Relaxed structures: Hf2Cr3Si

The amount of Ge in Hf2Cr3Si was varied, by putting it in place of one Si atom in cells of 36 and 24 atoms. In each cell the atoms and the lattice relaxed.

Ge substituting for Si in Hf2Cr3Si (P63/mmc), 16.7% Ge, relaxed in r2SCAN:
{"group": "P-31m", "cell": {"a": 8.595, "c": 8.254}, "sites": [["Cr", "6k", 0, 0.1748, 0.7519], ["Cr", "12l", 0.1607, 0.4938, 0.7501], ["Ge", "1b", 0, 0, 0.5], ["Hf", "6k", 0, 0.3332, 0.0638], ["Hf", "6k", 0, 0.3348, 0.436], ["Si", "1a", 0, 0, 0], ["Si", "2c", "1/3", "2/3", 0], ["Si", "2d", "1/3", "2/3", 0.5]]}

Ge substituting for Si in Hf2Cr3Si (P63/mmc), 16.7% Ge, relaxed in PBEsol:
{"group": "P-31m", "cell": {"a": 8.523, "c": 8.22}, "sites": [["Cr", "6k", 0, 0.1745, 0.7519], ["Cr", "12l", 0.161, 0.4941, 0.7501], ["Ge", "1b", 0, 0, 0.5], ["Hf", "6k", 0, 0.3332, 0.0644], ["Hf", "6k", 0, 0.3347, 0.4354], ["Si", "1a", 0, 0, 0], ["Si", "2c", "1/3", "2/3", 0], ["Si", "2d", "1/3", "2/3", 0.5]]}

Ge substituting for Si in Hf2Cr3Si (P63/mmc), 16.7% Ge, relaxed in HSE06:
{"group": "P-31m", "cell": {"a": 8.608, "c": 8.208}, "sites": [["Cr", "6k", 0, 0.1774, 0.7518], ["Cr", "12l", 0.1591, 0.4921, 0.7501], ["Ge", "1b", 0, 0, 0.5], ["Hf", "6k", 0, 0.3331, 0.0622], ["Hf", "6k", 0, 0.3346, 0.4377], ["Si", "1a", 0, 0, 0], ["Si", "2c", "1/3", "2/3", 0], ["Si", "2d", "1/3", "2/3", 0.5]]}

Ge substituting for Si in Hf2Cr3Si (P63/mmc), 25% Ge, relaxed in r2SCAN:
{"group": "P-3m1", "cell": {"a": 4.966, "c": 16.52}, "sites": [["Cr", "6i", 0.1731, 0.3462, 0.6246], ["Cr", "6i", 0.1744, 0.3487, 0.1265], ["Ge", "1a", 0, 0, 0], ["Hf", "2d", "1/3", "2/3", 0.2827], ["Hf", "2d", "1/3", "2/3", 0.4683], ["Hf", "2d", "1/3", "2/3", 0.7811], ["Hf", "2d", "1/3", "2/3", 0.9675], ["Si", "1b", 0, 0, 0.5], ["Si", "2c", 0, 0, 0.2506]]}

Ge substituting for Si in Hf2Cr3Si (P63/mmc), 25% Ge, relaxed in PBEsol:
{"group": "P-3m1", "cell": {"a": 4.924, "c": 16.449}, "sites": [["Cr", "6i", 0.1727, 0.3454, 0.6246], ["Cr", "6i", 0.1739, 0.3479, 0.1265], ["Ge", "1a", 0, 0, 0], ["Hf", "2d", "1/3", "2/3", 0.283], ["Hf", "2d", "1/3", "2/3", 0.468], ["Hf", "2d", "1/3", "2/3", 0.7814], ["Hf", "2d", "1/3", "2/3", 0.9672], ["Si", "1b", 0, 0, 0.5], ["Si", "2c", 0, 0, 0.2506]]}

Ge substituting for Si in Hf2Cr3Si (P63/mmc), 25% Ge, relaxed in HSE06:
{"group": "P-3m1", "cell": {"a": 4.974, "c": 16.425}, "sites": [["Cr", "6i", 0.1749, 0.3498, 0.6247], ["Cr", "6i", 0.1765, 0.353, 0.1263], ["Ge", "1a", 0, 0, 0], ["Hf", "2d", "1/3", "2/3", 0.2818], ["Hf", "2d", "1/3", "2/3", 0.4691], ["Hf", "2d", "1/3", "2/3", 0.7804], ["Hf", "2d", "1/3", "2/3", 0.9686], ["Si", "1b", 0, 0, 0.5], ["Si", "2c", 0, 0, 0.2505]]}
